Crystal record: Zn2Hg2SeTe2S (P1)

This crystal was modelled from Zn4SeTe3 (Cm; itself made from ZnTe by substitution) by replacing 33.3% of the Te by S in an ordered pattern, then replacing 50% of the Zn by Hg in an ordered pattern.

We optimised the atoms and lattice with plane-wave PBEsol in VASP. We then ran the hybrid HSE06 (VASP) on the result. For comparison we relaxed it with the machine-learned potential SevenNet-l3i5+D3(BJ).

Computing times, on virtual CPUs of a shared Intel Xeon server
Method | k-points | One run
PBEsol (VASP) | 4×4×3 | 2.6 min on 6 CPUs
r2SCAN (VASP) | 4×4×3 | 6.8 min on 12 CPUs
Hartree-Fock (VASP) | 2×2×2 | 6.2 min on 16 CPUs
HSE06 (VASP) | 2×2×2 | 3.7 min on 16 CPUs
SevenNet-l3i5+D3(BJ) | n/a | under 1 s on 1 CPU
One run is the wall time to compute the 16-atom cell from scratch, at fixed geometry with those k-points, plus any analysis of its bands, orbitals and charges, which differs between methods.

Spin-orbit coupling is left out of the properties listed below, though the crystal holds Hg and Te. The formation energy's elemental references include the S8 molecule.

The crystal is triclinic (P1). Its primitive cell in fractional coordinates:
a, b, c = 8.173, 8.183, 8.494 Å; α, β, γ = 104.77°, 75.38°, 62.09°
Hg 0.1575 0.8419 0.6781
Hg 0.1017 0.4274 0.3262
Hg 0.6728 0.3353 0.6704
Hg 0.5949 0.8969 0.3269
Zn 0.6495 0.3397 0.1489
Zn 0.5815 0.9533 0.8298
Zn 0.1782 0.8128 0.1783
Zn 0.0729 0.398 0.8455
Se 0.3514 0.0303 0.6761
Se 0.8528 0.4897 0.1508
S 0.7523 0.1158 0.8502
S 0.2909 0.6076 0.3238
Te 0.8519 0.5511 0.6803
Te 0.3575 0.005 0.1423
Te 0.2493 0.5949 0.8561
Te 0.785 0.1002 0.3162

Its PBEsol energy of mixing from Zn4SeTe2S and Hg4SeTe2S in the Cm structure is +6 meV/atom.

Property | Method and value
Band gap (eV) | HSE06 gives 0.84
Formation energy (eV/atom) | PBEsol gives −0.322, SevenNet-l3i5+D3(BJ) gives −0.322
Volume per atom (Å³) | PBEsol gives 27.32, SevenNet-l3i5+D3(BJ) gives 27.54

r2SCAN in the program VASP disagrees on the band gap, giving 0.35 eV.